Relaxed structures: Ge2Te2S

Films of Ge2Te2S with (100) faces were cut to different thicknesses. Each has the bulk's composition, and bare surfaces. Indices refer to the conventional cell of the ordered crystal (Cmc21). The in-plane lattice was held at the bulk's, and all atoms relaxed.

The (100) surface of Ge2Te2S (Cmc21), 3.8 Å film, relaxed in PBEsol (GPAW):
20
Lattice="5.6241 0 0 0 22.9147 0 0 0 14.9234" pbc="T T F"
S 5.015 8.455 6.172
S 2.203 14.46 6.172
Te 5.201 4.528 6.344
Te 2.389 18.387 6.344
Ge 2.727 8.895 6.549
Ge 5.539 14.02 6.549
Te 0.179 0.421 6.69
Te 2.991 22.494 6.69
Ge 2.342 4.567 7.162
Ge 5.154 18.348 7.162
Ge 5.154 6.89 7.762
Ge 2.342 16.024 7.762
Te 2.991 11.036 8.234
Te 0.179 11.878 8.234
Ge 5.539 2.563 8.374
Ge 2.727 20.352 8.374
Te 2.389 6.93 8.579
Te 5.201 15.985 8.579
S 2.203 3.003 8.752
S 5.015 19.912 8.752

The (100) surface of Ge2Te2S (Cmc21), 5.8 Å film, relaxed in PBEsol (GPAW):
30
Lattice="5.6241 0 0 0 22.9147 0 0 0 16.8468" pbc="T T F"
Te 5.095 4.877 6.315
Te 2.283 18.038 6.315
Ge 2.802 9.068 6.516
Ge 5.614 13.847 6.516
S 5.027 8.74 6.608
S 2.215 14.175 6.608
Ge 2.365 4.727 6.662
Ge 5.177 18.188 6.662
Te 0.494 0.467 6.95
Te 3.306 22.448 6.95
S 2.256 3.148 8.423
Ge 5.36 3.106 8.423
Te 2.225 6.954 8.423
Ge 5.044 7.233 8.423
Te 2.758 11.132 8.423
Te 5.57 11.783 8.423
Ge 2.232 15.682 8.423
Te 5.037 15.961 8.423
Ge 2.548 19.809 8.423
S 5.068 19.767 8.423
Te 0.494 0.467 9.897
Te 3.306 22.448 9.897
Ge 2.365 4.727 10.184
S 5.027 8.74 10.239
S 2.215 14.175 10.239
Ge 5.177 18.188 10.184
Ge 2.802 9.068 10.331
Ge 5.614 13.847 10.331
Te 5.095 4.877 10.531
Te 2.283 18.038 10.531

The (100) surface of Ge2Te2S (Cmc21), 7.7 Å film, relaxed in PBEsol (GPAW):
40
Lattice="5.6241 0 0 0 22.9147 0 0 0 18.7703" pbc="T T F"
Te 0.344 0.434 6.196
Te 5.17 4.498 6.206
S 5.009 8.523 6.225
S 2.197 14.392 6.225
Te 2.358 18.416 6.206
Te 3.156 22.481 6.196
Ge 2.718 8.851 6.453
Ge 5.53 14.064 6.453
Ge 2.342 4.447 6.974
Ge 5.154 18.468 6.974
Ge 5.12 6.858 7.766
Ge 2.308 16.057 7.766
Ge 5.591 2.314 8.159
Ge 2.779 20.6 8.159
Te 2.871 10.992 8.259
Te 0.059 11.922 8.259
Te 2.314 6.809 8.428
Te 5.126 16.105 8.428
S 2.263 2.862 8.6
S 5.075 20.052 8.6
S 5.075 8.595 10.17
S 2.263 14.32 10.17
Te 5.126 4.648 10.342
Te 2.314 18.267 10.342
Te 0.059 0.465 10.512
Te 2.871 22.45 10.512
Ge 2.779 9.143 10.612
Ge 5.591 13.772 10.612
Ge 2.308 4.6 11.004
Ge 5.12 18.315 11.004
Ge 5.154 7.01 11.796
Ge 2.342 15.905 11.796
Ge 5.53 2.606 12.317
Ge 2.718 20.309 12.317
S 2.197 2.935 12.545
S 5.009 19.98 12.545
Te 2.358 6.959 12.564
Te 3.156 11.024 12.575
Te 0.344 11.891 12.575
Te 5.17 15.956 12.564
